Relaxed structures: Pd3Fe

Films of Pd3Fe with (111) faces were cut to different thicknesses. Each has the bulk's composition, and bare surfaces. The in-plane lattice was held at the bulk's, and all atoms relaxed.

The (111) surface of Pd3Fe (Pm-3m), 4.4 Å film, spin-polarized, relaxed in PBEsol (VASP):
8
Lattice="5.4098 0 0 -2.7049 4.685 0 0 0 15.2085" pbc="T T F"
Pd 0 1.575 6.487
Pd -1.341 3.898 6.487
Pd 1.341 3.898 6.487
Fe 2.705 1.562 6.692
Fe 0 3.123 8.516
Pd 1.364 0.787 8.721
Pd 4.046 0.787 8.721
Pd 2.705 3.11 8.721

The (111) surface of Pd3Fe (Pm-3m), 6.6 Å film, spin-polarized, relaxed in PBEsol (VASP):
12
Lattice="5.4098 0 0 -2.7049 4.685 0 0 0 17.417" pbc="T T F"
Pd 0 1.584 6.507
Pd -1.333 3.893 6.507
Pd 1.333 3.893 6.507
Fe 2.705 1.562 6.613
Pd 1.352 0.781 8.709
Pd 4.057 0.781 8.709
Fe 0 3.123 8.709
Pd 2.705 3.123 8.709
Fe 0 0 10.804
Pd -1.333 2.354 10.91
Pd 1.333 2.354 10.91
Pd 0 4.662 10.91

The (111) surface of Pd3Fe (Pm-3m), 8.8 Å film, spin-polarized, relaxed in PBEsol (VASP):
16
Lattice="5.4098 0 0 -2.7049 4.685 0 0 0 19.6255" pbc="T T F"
Pd 0 1.58 6.492
Pd -1.337 3.895 6.492
Pd 1.337 3.895 6.492
Fe 2.705 1.562 6.65
Fe 0 3.123 8.601
Pd 1.345 0.777 8.716
Pd 4.064 0.777 8.716
Pd 2.705 3.131 8.716
Pd -1.345 2.347 10.909
Pd 1.345 2.347 10.909
Pd 0 4.677 10.909
Fe 0 0 11.024
Fe 2.705 1.562 12.975
Pd 0 1.544 13.133
Pd -1.368 3.913 13.133
Pd 1.368 3.913 13.133
